Relaxed structures: Re3B

A uniaxial stress strained Re3B along [100]. Positive strain is tensile. The atoms and the rest of the lattice relaxed, so that the only stress is the imposed one.

Re3B (Cmcm), -1% uniaxial strain along [100], relaxed in PBE:
{"group": "Cmcm", "cell": {"a": 2.873, "b": 9.427, "c": 7.37}, "sites": [["B", "4c", 0, 0.2551, 0.25], ["Re", "4c", 0, 0.4236, 0.75], ["Re", "8f", 0, 0.1324, 0.5661]]}

Re3B (Cmcm), -1% uniaxial strain along [100], relaxed in r2SCAN:
{"group": "Cmcm", "cell": {"a": 2.866, "b": 9.372, "c": 7.31}, "sites": [["B", "4c", 0, 0.2545, 0.25], ["Re", "4c", 0, 0.4241, 0.75], ["Re", "8f", 0, 0.1328, 0.5654]]}

Re3B (Cmcm), +1% uniaxial strain along [100], relaxed in PBE:
{"group": "Cmcm", "cell": {"a": 2.931, "b": 9.373, "c": 7.319}, "sites": [["B", "4c", 0, 0.2547, 0.25], ["Re", "4c", 0, 0.4236, 0.75], ["Re", "8f", 0, 0.1335, 0.5652]]}

Re3B (Cmcm), +1% uniaxial strain along [100], relaxed in r2SCAN:
{"group": "Cmcm", "cell": {"a": 2.924, "b": 9.319, "c": 7.259}, "sites": [["B", "4c", 0, 0.2543, 0.25], ["Re", "4c", 0, 0.4243, 0.75], ["Re", "8f", 0, 0.1338, 0.5643]]}

Re3B (Cmcm), +2% uniaxial strain along [100], relaxed in PBE:
{"group": "Cmcm", "cell": {"a": 2.96, "b": 9.349, "c": 7.293}, "sites": [["B", "4c", 0, 0.2545, 0.25], ["Re", "4c", 0, 0.4238, 0.75], ["Re", "8f", 0, 0.134, 0.5646]]}

Re3B (Cmcm), +2% uniaxial strain along [100], relaxed in r2SCAN:
{"group": "Cmcm", "cell": {"a": 2.953, "b": 9.294, "c": 7.233}, "sites": [["B", "4c", 0, 0.2542, 0.25], ["Re", "4c", 0, 0.4245, 0.75], ["Re", "8f", 0, 0.1343, 0.5636]]}

Re3B (Cmcm), +2% uniaxial strain along [100], other dimensions held, relaxed in PBE:
{"group": "Cmcm", "cell": {"a": 2.96, "b": 9.399, "c": 7.344}, "sites": [["B", "4c", 0, 0.2548, 0.25], ["Re", "4c", 0, 0.4233, 0.75], ["Re", "8f", 0, 0.1336, 0.5652]]}

Re3B (Cmcm), +2% uniaxial strain along [100], other dimensions held, relaxed in r2SCAN:
{"group": "Cmcm", "cell": {"a": 2.953, "b": 9.344, "c": 7.285}, "sites": [["B", "4c", 0, 0.2544, 0.25], ["Re", "4c", 0, 0.424, 0.75], ["Re", "8f", 0, 0.134, 0.5643]]}
